Relaxed structures: SiN2

The amount of Ru in SiN2 was varied, by putting it in place of one Si atom in cells of 48, 24 and 12 atoms. In each cell the atoms and the lattice relaxed.

Ru substituting for Si in SiN2 (Pa-3), 6.25% Ru, spin-polarized, relaxed in r2SCAN:
{"group": "R-3", "cell": {"a": 12.647, "c": 7.739}, "sites": [["N", "6c", 0, 0, 0.4044], ["N", "18f", 0.0005, 0.5003, 0.5954], ["N", "18f", 0.0203, 0.3848, 0.135], ["N", "18f", 0.021, 0.879, 0.1419], ["N", "18f", 0.0321, 0.814, 0.4692], ["N", "18f", 0.0529, 0.201, 0.2008], ["Ru", "3a", 0, 0, 0], ["Si", "9e", 0, 0.5, 0], ["Si", "18f", 0.0002, 0.2514, 0.9997], ["Si", "18f", 0.0835, 0.1674, 0.665]]}

Ru substituting for Si in SiN2 (Pa-3), 6.25% Ru, spin-polarized, relaxed in PBEsol:
{"group": "R-3", "cell": {"a": 12.646, "c": 7.738}, "sites": [["N", "6c", 0, 0, 0.4054], ["N", "18f", 0.0005, 0.5003, 0.5945], ["N", "18f", 0.0208, 0.3851, 0.1354], ["N", "18f", 0.0217, 0.88, 0.1417], ["N", "18f", 0.0317, 0.8133, 0.4694], ["N", "18f", 0.0532, 0.2008, 0.2006], ["Ru", "3a", 0, 0, 0], ["Si", "9e", 0, 0.5, 0], ["Si", "18f", 0.0001, 0.2512, 0.9997], ["Si", "18f", 0.0834, 0.1673, 0.6652]]}

Ru substituting for Si in SiN2 (Pa-3), 12.5% Ru, spin-polarized, relaxed in r2SCAN:
{"group": "R-3", "cell": {"a": 6.367, "c": 15.566}, "sites": [["N", "6c", 0, 0, 0.2015], ["N", "6c", 0, 0, 0.2969], ["N", "18f", 0.0388, 0.7724, 0.5671], ["N", "18f", 0.0416, 0.7587, 0.0706], ["Ru", "3a", 0, 0, 0], ["Si", "3b", 0, 0, 0.5], ["Si", "9d", 0, 0.5, 0.5], ["Si", "9e", 0, 0.5, 0]]}

Ru substituting for Si in SiN2 (Pa-3), 12.5% Ru, spin-polarized, relaxed in PBEsol:
{"group": "R-3", "cell": {"a": 6.362, "c": 15.566}, "sites": [["N", "6c", 0, 0, 0.2021], ["N", "6c", 0, 0, 0.2964], ["N", "18f", 0.0395, 0.7727, 0.5672], ["N", "18f", 0.0437, 0.7615, 0.0706], ["Ru", "3a", 0, 0, 0], ["Si", "3b", 0, 0, 0.5], ["Si", "9d", 0, 0.5, 0.5], ["Si", "9e", 0, 0.5, 0]]}

Ru substituting for Si in SiN2 (Pa-3), 25% Ru, spin-polarized, relaxed in r2SCAN:
{"group": "R-3", "cell": {"a": 6.453, "c": 7.871}, "sites": [["N", "6c", 0, 0, 0.4051], ["N", "18f", 0.041, 0.2794, 0.8598], ["Ru", "3a", 0, 0, 0], ["Si", "9e", 0, 0.5, 0]]}

Ru substituting for Si in SiN2 (Pa-3), 25% Ru, spin-polarized, relaxed in PBEsol (doubtful):
{"group": "R-3", "cell": {"a": 6.445, "c": 7.87}, "sites": [["N", "6c", 0, 0, 0.4065], ["N", "18f", 0.043, 0.2765, 0.8607], ["Ru", "3a", 0, 0, 0], ["Si", "9e", 0, 0.5, 0]]}
